Relaxed structures: LaCuO3

Films of LaCuO3 were cut with (010), (100) or (110) faces. Each has the bulk's composition, and bare surfaces. Indices refer to the conventional cell of the ordered crystal (Pbcm). The in-plane lattice was held at the bulk's, and all atoms relaxed.

The (100) surface of LaCuO3 (Pbcm), 8.0 Å film, relaxed in HSE06:
40
Lattice="12.6938 0 0 0 5.4078 0 0 0 19.0541" pbc="T T F"
O 0.932 0.119 6.565
O 0.932 2.585 6.565
O 5.415 2.823 6.565
O 5.415 5.289 6.565
La 11.693 1.352 6.682
La 7.348 4.056 6.682
O 9.52 0 6.944
O 9.52 2.704 6.944
Cu 2.142 1.352 7.043
Cu 4.205 4.056 7.043
O 3.173 0 7.84
O 3.173 2.704 7.84
Cu 8.587 1.352 7.864
Cu 10.454 4.056 7.864
La 5.193 1.352 8.426
La 1.153 4.056 8.426
O 7.494 0.098 8.547
O 7.494 2.606 8.547
O 11.547 2.802 8.547
O 11.547 5.31 8.547
O 1.147 0.098 10.508
O 1.147 2.606 10.508
O 5.2 2.802 10.508
O 5.2 5.31 10.508
La 11.54 1.352 10.628
La 7.5 4.056 10.628
O 9.52 0 11.214
Cu 2.24 1.352 11.191
O 9.52 2.704 11.214
Cu 4.107 4.056 11.191
Cu 8.489 1.352 12.012
Cu 10.552 4.056 12.012
O 3.173 0 12.11
O 3.173 2.704 12.11
La 5.346 1.352 12.372
La 1.001 4.056 12.372
O 7.279 0.119 12.489
O 7.279 2.585 12.489
O 11.762 2.823 12.489
O 11.762 5.289 12.489

The (100) surface of LaCuO3 (Pbcm), 8.0 Å film, relaxed in PBEsol:
40
Lattice="12.6404 0 0 0 5.398 0 0 0 19.0541" pbc="T T F"
O 0.937 0.108 6.59
O 0.937 2.591 6.59
O 5.383 2.807 6.59
O 5.383 5.29 6.59
La 11.653 1.35 6.7
La 7.308 4.049 6.7
O 9.48 0 6.935
O 9.48 2.699 6.935
Cu 2.146 1.35 7.095
Cu 4.174 4.049 7.095
O 3.16 0 7.91
Cu 8.557 1.35 7.866
O 3.16 2.699 7.91
Cu 10.404 4.049 7.866
La 5.196 1.35 8.458
La 1.124 4.049 8.458
O 7.459 0.085 8.565
O 7.459 2.614 8.565
O 11.502 2.784 8.565
O 11.502 5.313 8.565
O 1.139 0.085 10.489
O 1.139 2.614 10.489
O 5.181 2.784 10.489
O 5.181 5.313 10.489
La 11.516 1.35 10.597
La 7.444 4.049 10.597
O 9.48 0 11.144
O 9.48 2.699 11.144
Cu 2.237 1.35 11.188
Cu 4.084 4.049 11.188
Cu 8.466 1.35 11.959
Cu 10.495 4.049 11.959
O 3.16 0 12.119
O 3.16 2.699 12.119
La 5.333 1.35 12.354
La 0.988 4.049 12.354
O 7.258 0.108 12.465
O 7.258 2.591 12.465
O 11.703 2.807 12.465
O 11.703 5.29 12.465

The (100) surface of LaCuO3 (Pbcm), 8.0 Å film, relaxed in r2SCAN:
40
Lattice="12.727 0 0 0 5.4228 0 0 0 19.0541" pbc="T T F"
O 0.949 0.115 6.57
O 0.949 2.597 6.57
O 5.415 2.826 6.57
O 5.415 5.308 6.57
La 11.735 1.356 6.668
La 7.356 4.067 6.668
O 9.545 0 6.931
O 9.545 2.711 6.931
Cu 2.158 1.356 7.068
Cu 4.205 4.067 7.068
O 3.182 0 7.877
Cu 8.615 1.356 7.857
O 3.182 2.711 7.877
Cu 10.475 4.067 7.857
La 5.219 1.356 8.449
La 1.144 4.067 8.449
O 7.518 0.092 8.548
O 7.518 2.619 8.548
O 11.573 2.804 8.548
O 11.573 5.331 8.548
O 1.154 0.092 10.506
O 1.154 2.619 10.506
O 5.209 2.804 10.506
O 5.209 5.331 10.506
La 11.583 1.356 10.605
La 7.508 4.067 10.605
O 9.545 0 11.177
Cu 2.252 1.356 11.197
O 9.545 2.711 11.177
Cu 4.112 4.067 11.197
Cu 8.522 1.356 11.986
Cu 10.569 4.067 11.986
O 3.182 0 12.123
O 3.182 2.711 12.123
La 5.371 1.356 12.386
La 0.992 4.067 12.386
O 7.312 0.115 12.484
O 7.312 2.597 12.484
O 11.778 2.826 12.484
O 11.778 5.308 12.484

The (100) surface of LaCuO3 (Pbcm), 8.0 Å film, relaxed in r2SCAN+D3(BJ):
40
Lattice="12.6824 0 0 0 5.4127 0 0 0 19.0541" pbc="T T F"
O 0.953 0.112 6.573
O 0.953 2.595 6.573
O 5.388 2.818 6.573
O 5.388 5.301 6.573
La 11.698 1.353 6.664
La 7.326 4.06 6.664
O 9.512 0 6.927
O 9.512 2.706 6.927
Cu 2.155 1.353 7.085
Cu 4.187 4.06 7.085
O 3.171 0 7.902
Cu 8.587 1.353 7.856
O 3.171 2.706 7.902
Cu 10.437 4.06 7.856
O 7.492 0.09 8.548
La 5.205 1.353 8.459
O 7.492 2.616 8.548
O 11.532 2.797 8.548
La 1.136 4.06 8.459
O 11.532 5.322 8.548
O 1.151 0.09 10.506
O 1.151 2.616 10.506
O 5.19 2.797 10.506
O 5.19 5.322 10.506
La 11.547 1.353 10.595
La 7.477 4.06 10.595
O 9.512 0 11.152
Cu 2.246 1.353 11.198
O 9.512 2.706 11.152
Cu 4.096 4.06 11.198
Cu 8.496 1.353 11.969
Cu 10.528 4.06 11.969
O 3.171 0 12.127
O 3.171 2.706 12.127
La 5.357 1.353 12.39
La 0.985 4.06 12.39
O 7.294 0.112 12.481
O 7.294 2.595 12.481
O 11.73 2.818 12.481
O 11.73 5.301 12.481

The (110) surface of LaCuO3 (Pbcm), 7.6 Å film, relaxed in HSE06:
40
Lattice="5.4078 0 0 0 13.318 0 0 0 19.6197" pbc="T T F"
O 0.032 3.434 6.474
O 2.672 3.434 6.474
La 1.352 1.405 6.803
La 1.352 7.748 6.918
Cu 1.352 4.642 6.958
O 0.133 5.947 7.312
O 2.571 5.947 7.312
O 0.128 12.717 7.259
O 2.576 12.717 7.259
Cu 4.056 2.882 7.578
Cu 1.352 11.749 8.103
O 2.795 8.532 8.474
O 5.316 8.532 8.474
O 2.801 2 8.566
O 5.31 2 8.566
Cu 4.056 9.812 8.713
La 4.056 6.379 9.121
La 4.056 13.179 9.117
O 2.72 10.985 9.195
O 5.391 10.985 9.195
O 0.016 4.749 10.424
O 2.687 4.749 10.424
La 1.352 2.555 10.503
La 1.352 9.354 10.499
Cu 1.352 5.922 10.907
O 0.098 0.415 11.053
O 2.606 0.415 11.053
O 0.091 7.202 11.145
O 2.613 7.202 11.145
Cu 4.056 3.985 11.516
Cu 1.352 12.852 12.042
O 2.837 9.787 12.307
O 5.275 9.787 12.307
O 2.832 3.016 12.361
O 5.28 3.016 12.361
La 4.056 7.986 12.702
Cu 4.056 11.092 12.662
La 4.056 1.01 12.816
O 2.736 12.299 13.145
O 5.376 12.299 13.145

The (110) surface of LaCuO3 (Pbcm), 7.6 Å film, relaxed in PBEsol:
40
Lattice="5.398 0 0 0 13.2557 0 0 0 19.6197" pbc="T T F"
O 0.03 3.425 6.473
O 2.669 3.425 6.473
La 1.35 1.394 6.821
La 1.35 7.73 6.923
Cu 1.35 4.623 6.985
O 0.125 5.933 7.337
O 2.574 5.933 7.337
O 0.117 12.661 7.275
O 2.582 12.661 7.275
Cu 4.049 2.88 7.587
Cu 1.35 11.691 8.136
O 2.779 8.495 8.481
O 5.318 8.495 8.481
O 2.784 1.997 8.583
O 5.313 1.997 8.583
Cu 4.049 9.78 8.731
La 4.049 6.372 9.126
La 4.049 13.133 9.125
O 2.707 10.958 9.232
O 5.39 10.958 9.232
O 0.008 4.702 10.388
O 2.691 4.702 10.388
La 1.35 2.527 10.494
La 1.35 9.288 10.493
Cu 1.35 5.88 10.888
O 0.085 0.407 11.037
O 2.614 0.407 11.037
O 0.08 7.165 11.139
O 2.619 7.165 11.139
Cu 4.049 3.968 11.484
Cu 1.35 12.78 12.032
O 2.816 2.999 12.344
O 5.281 2.999 12.344
O 2.824 9.727 12.283
O 5.273 9.727 12.283
Cu 4.049 11.037 12.634
La 4.049 7.93 12.697
La 4.049 1.01 12.799
O 2.729 12.235 13.147
O 5.368 12.235 13.147

The (110) surface of LaCuO3 (Pbcm), 7.6 Å film, relaxed in r2SCAN:
40
Lattice="5.4228 0 0 0 13.3489 0 0 0 19.6197" pbc="T T F"
O 0.03 3.457 6.47
O 2.682 3.457 6.47
La 1.356 1.407 6.793
La 1.356 7.784 6.903
Cu 1.356 4.659 6.969
O 0.131 5.971 7.313
O 2.581 5.971 7.313
O 0.123 12.744 7.258
O 2.588 12.744 7.258
Cu 4.067 2.903 7.58
Cu 1.356 11.775 8.113
O 2.799 8.562 8.473
O 5.336 8.562 8.473
O 2.804 2.013 8.567
O 5.331 2.013 8.567
Cu 4.067 9.847 8.719
La 4.067 6.404 9.12
La 4.067 13.216 9.123
O 2.721 11.026 9.209
O 5.413 11.026 9.209
O 0.01 4.744 10.41
O 2.702 4.744 10.41
La 1.356 2.554 10.497
La 1.356 9.366 10.5
Cu 1.356 5.923 10.901
O 0.092 0.408 11.053
O 2.619 0.408 11.053
O 0.087 7.208 11.147
O 2.624 7.208 11.147
Cu 4.067 3.995 11.507
Cu 1.356 12.867 12.04
O 2.842 9.799 12.307
O 5.292 9.799 12.307
O 2.835 3.026 12.362
O 5.299 3.026 12.362
La 4.067 7.986 12.717
Cu 4.067 11.111 12.65
La 4.067 1.014 12.826
O 2.741 12.313 13.149
O 5.393 12.313 13.149

The (110) surface of LaCuO3 (Pbcm), 7.6 Å film, relaxed in r2SCAN+D3(BJ):
40
Lattice="5.4127 0 0 0 13.3 0 0 0 19.6197" pbc="T T F"
O 0.029 3.445 6.469
O 2.678 3.445 6.469
La 1.353 1.395 6.793
La 1.353 7.773 6.901
Cu 1.353 4.647 6.966
O 0.129 5.959 7.304
O 2.577 5.959 7.304
O 0.121 12.686 7.262
O 2.585 12.686 7.262
Cu 4.06 2.894 7.58
Cu 1.353 11.727 8.128
O 2.792 8.538 8.477
O 5.327 8.538 8.477
O 2.797 2.006 8.567
O 5.322 2.006 8.567
Cu 4.06 9.818 8.734
La 4.06 6.385 9.111
La 4.06 13.171 9.128
O 2.716 10.993 9.232
O 5.403 10.993 9.232
O 0.01 4.72 10.388
O 2.697 4.72 10.388
La 1.353 2.541 10.492
La 1.353 9.328 10.509
Cu 1.353 5.894 10.886
O 0.09 0.407 11.053
O 2.616 0.407 11.053
O 0.085 7.175 11.143
O 2.621 7.175 11.143
Cu 4.06 3.985 11.492
Cu 1.353 12.818 12.039
O 2.835 9.753 12.316
O 5.284 9.753 12.316
O 2.827 3.027 12.358
O 5.292 3.027 12.358
La 4.06 7.939 12.719
Cu 4.06 11.066 12.653
La 4.06 1.017 12.826
O 2.735 12.267 13.15
O 5.384 12.267 13.15
